Relaxed structures: GaAl5N5As

In GaAl5N5As, every Ga atom was replaced by B or In. Each began in the structure of GaAl5N5As, and the atoms and the lattice relaxed within its symmetry.

InAl5N5As (P3m1), held on the lattice of GaAl5N5As, relaxed in rVV10:
{"group": "P3m1", "cell": {"a": 3.117, "c": 18.72}, "sites": [["Al", "1b", "1/3", "2/3", 0.7203], ["Al", "1b", "1/3", "2/3", 0.9897], ["Al", "1c", "2/3", "1/3", 0.1243], ["Al", "1c", "2/3", "1/3", 0.5845], ["Al", "1c", "2/3", "1/3", 0.855], ["As", "1b", "1/3", "2/3", 0.4252], ["In", "1b", "1/3", "2/3", 0.2821], ["N", "1b", "1/3", "2/3", 0.0907], ["N", "1b", "1/3", "2/3", 0.8213], ["N", "1c", "2/3", "1/3", 0.224], ["N", "1c", "2/3", "1/3", 0.6871], ["N", "1c", "2/3", "1/3", 0.9559]]}
